Relaxed structures: MoO3

In MoO3, one Mo atom in 8 (site 2 of 2) was replaced by Fe, Cu or Hf. All runs used one cell of 32 atoms, in which the atoms and the lattice relaxed.

Cu substituting for Mo (site 2 of 2) in MoO3 (P21/c), 1 in 8, spin-polarized, relaxed in r2SCAN:
32
Lattice="7.3034 0.046 -0.0431 0.0483 7.474 0.0636 0.1059 0.0649 7.7344" pbc="T T T"
O 1.54 4.247 0.042
O 5.15 7.118 0.054
O 7.278 0.064 1.377
O 1.939 2.011 1.452
O 5.544 1.809 1.555
Mo 5.531 3.588 1.588
O 3.719 3.838 1.635
Cu 1.811 0.157 1.847
O 0.096 3.526 2.246
O 5.708 5.572 2.219
O 3.675 0.055 2.261
Mo 1.869 3.959 2.31
Mo 5.46 7.34 2.303
O 1.762 5.694 2.355
O 5.261 3.399 3.813
O 5.845 0.232 3.871
O 1.518 0.506 3.87
O 2.249 3.543 3.937
O 7.394 4.051 5.402
Mo 5.677 3.568 5.479
O 2.173 5.754 5.535
Mo 1.889 0.4 5.556
O 3.699 0.403 5.558
O 5.294 5.632 5.558
O 5.816 1.897 6.015
O 1.6 2.038 6.123
Mo 2.036 4.102 6.116
Mo 5.615 7.276 6.111
O 7.427 7.268 6.144
O 3.764 3.628 6.183
O 5.958 4.042 7.685
O 2.277 7.212 7.774

Cu substituting for Mo (site 2 of 2) in MoO3 (P21/c), 1 in 8, spin-polarized, relaxed in PBEsol (doubtful):
32
Lattice="7.2574 -0.001 -0.0598 -0.0004 7.4897 0.05 0.0871 0.0505 7.713" pbc="T T T"
O 5.264 7.094 0.032
O 1.532 4.171 0.055
O 7.235 0.252 1.498
O 5.355 1.817 1.528
O 1.838 1.97 1.527
Mo 5.493 3.571 1.567
O 3.622 3.852 1.626
Cu 1.795 0.109 1.875
O 3.642 7.449 2.111
O 0.037 3.522 2.204
O 5.615 5.536 2.179
Mo 5.446 7.316 2.192
Mo 1.861 3.949 2.272
O 1.676 5.696 2.321
O 5.701 0.167 3.839
O 5.207 3.383 3.777
O 1.637 0.437 3.873
O 2.174 3.574 3.934
Mo 5.608 3.516 5.458
O 0.07 4.046 5.453
O 5.194 5.587 5.518
Mo 1.873 0.374 5.592
O 2.189 5.747 5.583
O 3.702 0.388 5.69
O 5.819 1.837 5.943
O 0.096 7.194 6.039
Mo 5.518 7.237 6.024
O 1.555 2.03 6.078
O 3.719 3.552 6.128
Mo 1.989 4.072 6.086
O 5.843 4.001 7.617
O 1.942 7.183 7.694

Hf substituting for Mo (site 2 of 2) in MoO3 (P21/c), 1 in 8, spin-polarized, relaxed in r2SCAN:
32
Lattice="7.4246 -0.0118 -0.0624 -0.0114 7.7379 0.0226 0.0868 0.0227 7.8251" pbc="T T T"
O 3.92 0.21 1.611
O 1.808 2.159 1.567
Mo 5.514 3.628 1.625
O 5.738 1.921 1.663
O 3.684 3.684 1.739
Hf 1.953 0.079 1.891
O 7.369 7.705 1.876
O 0.02 3.951 2.183
O 5.46 5.707 2.213
Mo 5.586 7.456 2.218
Mo 1.818 4.036 2.308
O 2.084 5.797 2.309
O 5.494 0.118 3.889
O 2.072 0.422 3.939
O 5.412 3.524 3.872
O 2.054 3.647 3.965
O 2.075 5.863 5.542
Mo 5.699 3.568 5.579
O 7.447 4.016 5.629
O 5.415 5.763 5.615
Mo 1.797 0.374 5.703
O 0.053 7.632 5.784
O 5.778 1.876 6.004
O 3.737 0.162 6.068
O 1.7 2.051 6.114
O 3.767 3.766 6.08
Mo 2.006 4.235 6.123
Mo 5.494 7.434 6.08
O 1.893 7.476 7.667
O 5.81 4.034 7.778
O 1.745 4.407 7.814
O 5.772 7.325 7.768

Hf substituting for Mo (site 2 of 2) in MoO3 (P21/c), 1 in 8, spin-polarized, relaxed in PBEsol (doubtful):
32
Lattice="7.6911 -0.0037 -0.07 -0.0037 7.6841 -0.001 0.0812 -0.001 7.7375" pbc="T T T"
O 1.886 3.898 -0.018
O 5.763 7.636 -0.044
Mo 5.6 3.657 1.67
Hf 2.034 0.025 1.821
O 4.065 0.058 1.831
O 7.659 0.076 1.788
O 2.03 2.072 1.838
O 2.014 5.659 1.837
O 5.787 1.915 1.879
O 3.863 3.833 1.91
O 7.658 3.832 1.914
O 5.843 5.705 1.942
Mo 1.731 3.866 2.15
Mo 5.88 7.47 2.118
O 5.799 3.804 3.812
O 1.924 3.883 3.903
O 2.033 7.658 3.906
O 5.856 7.655 3.87
Mo 6.009 3.649 5.543
O 7.699 0.002 5.702
Mo 1.764 0.239 5.696
O 1.887 2.006 5.737
O 7.744 3.894 5.717
O 3.906 0.074 5.773
O 5.876 1.904 5.751
O 3.91 3.828 5.8
O 5.747 5.738 5.765
O 2.008 5.797 5.783
Mo 2.171 4.053 5.983
Mo 5.636 7.486 5.957
O 2.075 7.665 7.521
O 5.825 3.827 7.668
